Relaxed structures: MgCdS2

In MgCdS2, a fraction x of the S atoms was replaced by Se. Every composition used one cell of 8 atoms with 4 of these sites, and the atoms and the lattice relaxed.

MgCdS2 (Pmmn), relaxed in LDA (VASP):
{"group": "Pmmn", "origin": 2, "cell": {"a": 3.72, "b": 5.246, "c": 7.445}, "sites": [["Cd", "2a", 0.25, 0.25, 0.3721], ["Mg", "2a", 0.25, 0.25, 0.8772], ["S", "2b", 0.25, 0.75, 0.3663], ["S", "2b", 0.25, 0.75, 0.8847]]}

Mg2Cd2SeS3 (Pmm2), relaxed in r2SCAN (our DFT code):
{"group": "Pmm2", "cell": {"a": 3.82, "b": 5.4, "c": 7.652}, "sites": [["Cd", "1a", 0, 0, 0.6272], ["Cd", "1d", 0.5, 0.5, 0.3813], ["Mg", "1a", 0, 0, 0.1219], ["Mg", "1d", 0.5, 0.5, 0.867], ["S", "1b", 0, 0.5, 0.6355], ["S", "1c", 0.5, 0, 0.3687], ["S", "1c", 0.5, 0, 0.8816], ["Se", "1b", 0, 0.5, 0.1168]]}

Mg2Cd2SeS3 (Pmm2), relaxed in PBEsol (our DFT code):
{"group": "Pmm2", "cell": {"a": 3.796, "b": 5.358, "c": 7.591}, "sites": [["Cd", "1a", 0, 0, 0.6276], ["Cd", "1d", 0.5, 0.5, 0.3815], ["Mg", "1a", 0, 0, 0.1232], ["Mg", "1d", 0.5, 0.5, 0.8655], ["S", "1b", 0, 0.5, 0.6334], ["S", "1c", 0.5, 0, 0.3704], ["S", "1c", 0.5, 0, 0.8807], ["Se", "1b", 0, 0.5, 0.1177]]}

Mg2Cd2SeS3 (Pmm2), relaxed in LDA (VASP):
{"group": "Pmm2", "cell": {"a": 3.765, "b": 5.314, "c": 7.524}, "sites": [["Cd", "1a", 0, 0, 0.6278], ["Cd", "1d", 0.5, 0.5, 0.3814], ["Mg", "1a", 0, 0, 0.1233], ["Mg", "1d", 0.5, 0.5, 0.8655], ["S", "1b", 0, 0.5, 0.6337], ["S", "1c", 0.5, 0, 0.37], ["S", "1c", 0.5, 0, 0.8812], ["Se", "1b", 0, 0.5, 0.1171]]}

MgCdSeS (Pmm2), relaxed in r2SCAN (our DFT code):
{"group": "Pmm2", "cell": {"a": 3.869, "b": 5.453, "c": 7.758}, "sites": [["Cd", "1a", 0, 0, 0.6261], ["Cd", "1d", 0.5, 0.5, 0.373], ["Mg", "1a", 0, 0, 0.1216], ["Mg", "1d", 0.5, 0.5, 0.8785], ["S", "1c", 0.5, 0, 0.365], ["S", "1c", 0.5, 0, 0.8848], ["Se", "1b", 0, 0.5, 0.117], ["Se", "1b", 0, 0.5, 0.6339]]}

MgCdSeS (Pmm2), relaxed in PBEsol (our DFT code):
{"group": "Pmm2", "cell": {"a": 3.845, "b": 5.412, "c": 7.695}, "sites": [["Cd", "1a", 0, 0, 0.6267], ["Cd", "1d", 0.5, 0.5, 0.3729], ["Mg", "1a", 0, 0, 0.1229], ["Mg", "1d", 0.5, 0.5, 0.8774], ["S", "1c", 0.5, 0, 0.3667], ["S", "1c", 0.5, 0, 0.8836], ["Se", "1b", 0, 0.5, 0.1179], ["Se", "1b", 0, 0.5, 0.6319]]}

MgCdSeS (Pmm2), relaxed in LDA (VASP):
{"group": "Pmm2", "cell": {"a": 3.812, "b": 5.369, "c": 7.626}, "sites": [["Cd", "1a", 0, 0, 0.6269], ["Cd", "1d", 0.5, 0.5, 0.3728], ["Mg", "1a", 0, 0, 0.123], ["Mg", "1d", 0.5, 0.5, 0.8773], ["S", "1c", 0.5, 0, 0.3665], ["S", "1c", 0.5, 0, 0.884], ["Se", "1b", 0, 0.5, 0.1173], ["Se", "1b", 0, 0.5, 0.6322]]}

Mg2Cd2Se3S (Pmm2), relaxed in PBEsol (our DFT code):
{"group": "Pmm2", "cell": {"a": 3.881, "b": 5.475, "c": 7.788}, "sites": [["Cd", "1a", 0, 0, 0.6351], ["Cd", "1d", 0.5, 0.5, 0.3739], ["Mg", "1a", 0, 0, 0.1098], ["Mg", "1d", 0.5, 0.5, 0.8777], ["S", "1c", 0.5, 0, 0.8838], ["Se", "1b", 0, 0.5, 0.1161], ["Se", "1b", 0, 0.5, 0.6349], ["Se", "1c", 0.5, 0, 0.3688]]}

Mg2Cd2Se3S (Pmm2), relaxed in LDA (VASP):
{"group": "Pmm2", "cell": {"a": 3.848, "b": 5.431, "c": 7.719}, "sites": [["Cd", "1a", 0, 0, 0.6354], ["Cd", "1d", 0.5, 0.5, 0.3737], ["Mg", "1a", 0, 0, 0.11], ["Mg", "1d", 0.5, 0.5, 0.8776], ["S", "1c", 0.5, 0, 0.8842], ["Se", "1b", 0, 0.5, 0.1156], ["Se", "1b", 0, 0.5, 0.6351], ["Se", "1c", 0.5, 0, 0.3685]]}

MgCdSe2 (Pmmn), relaxed in r2SCAN (our DFT code):
{"group": "Pmmn", "origin": 2, "cell": {"a": 3.953, "b": 5.576, "c": 7.923}, "sites": [["Cd", "2a", 0.25, 0.25, 0.3738], ["Mg", "2a", 0.25, 0.25, 0.8781], ["Se", "2b", 0.25, 0.75, 0.3665], ["Se", "2b", 0.25, 0.75, 0.8828]]}

MgCdSe2 (Pmmn), relaxed in PBEsol (our DFT code):
{"group": "Pmmn", "origin": 2, "cell": {"a": 3.929, "b": 5.534, "c": 7.86}, "sites": [["Cd", "2a", 0.25, 0.25, 0.3738], ["Mg", "2a", 0.25, 0.25, 0.8771], ["Se", "2b", 0.25, 0.75, 0.3682], ["Se", "2b", 0.25, 0.75, 0.8816]]}

MgCdSe2 (Pmmn), relaxed in LDA (VASP):
{"group": "Pmmn", "origin": 2, "cell": {"a": 3.895, "b": 5.489, "c": 7.788}, "sites": [["Cd", "2a", 0.25, 0.25, 0.3736], ["Mg", "2a", 0.25, 0.25, 0.877], ["Se", "2b", 0.25, 0.75, 0.3681], ["Se", "2b", 0.25, 0.75, 0.882]]}
